Computed properties of Zr4Hf3TiGe4 (I-42m)

This crystal was modelled from ZrTiGe (P4/nmm) by replacing 75% of the Ti by Nb in an ordered pattern, then replacing Nb by Hf.

Method
We optimised the atoms and lattice with plane-wave r2SCAN, keeping the symmetry. For comparison we relaxed it with PBEsol and the machine-learned potential PET-MAD-S 1.6.

Computing times, on virtual CPUs of a shared AMD EPYC server
Method | k-points | One run
r2SCAN | 6×6×6 | 2.1 min on 1 CPU
PBEsol | 6×6×6 | 83 s on 1 CPU
r2SCAN+SOC | 6×6×6 | 3 min on 2 CPUs
PET-MAD-S 1.6 | n/a | under 1 s on 1 CPU
PBEsol+DMFT (w2dynamics) | 6×6×6 | not given
One run is the wall time to compute the 12-atom cell from scratch, at fixed geometry with those k-points, plus any analysis of its bands, orbitals and charges, which differs between methods. DMFT's k-points and times are for primitive cells, which can have fewer atoms, and one run covers its bands and all the iterations of its loop.

The density of states is a broadened average over interpolated bands, and can be 20% or more from the value at the Fermi level itself.

Structure
The crystal is tetragonal (I-42m). Its primitive cell in fractional coordinates:
a, b, c = 5.555, 5.555, 8.531 Å; α, β, γ = 109°, 109°, 90°
Ti 0 0 0
Hf 0.5 0.5 0
Hf 0 0.5 0
Hf 0.5 0 0
Ge 0.1116 0.1116 0.7304
Ge 0.6187 0.6187 0.7304
Ge 0.3813 0.8884 0.2696
Ge 0.8884 0.3813 0.2696
Zr 0.9282 0.9282 0.3577
Zr 0.4294 0.4294 0.3577
Zr 0.5706 0.0718 0.6423
Zr 0.0718 0.5706 0.6423

Properties
Formation energy (eV/atom): r2SCAN gives −0.714, PBEsol gives −0.714, PET-MAD-S 1.6 gives −0.712
Volume per atom (Å³): r2SCAN gives 19.47, PBEsol gives 18.92, PET-MAD-S 1.6 gives 19.69
Bulk modulus (GPa): PBEsol gives 131, PET-MAD-S 1.6 gives 108
Density of states within 0.4 eV of E_F (states/eV per atom): r2SCAN gives 0.68, PBEsol gives 0.71
Shear modulus (GPa): PBEsol gives 59, PET-MAD-S 1.6 gives 37
Debye temperature from elasticity (K): PBEsol gives 318, PET-MAD-S 1.6 gives 254
Highest phonon at Γ (cm⁻¹): r2SCAN gives 281, PBEsol gives 277, PET-MAD-S 1.6 gives 273

It has no band gap in r2SCAN, and the states at the Fermi level are mainly Hf d, Zr d and Ti d. Dynamical mean-field theory (PBEsol+DMFT in w2dynamics; U = 3.7 eV and J = 0.57 eV on Ti d) describes the paramagnet at 600 K. Such results depend on U and J. The paramagnet is a Fermi liquid. It has a mass enhancement of 1.1 and no large unscreened d moment.

Stability
At 0 K, r2SCAN finds no imaginary vibration at the zone centre.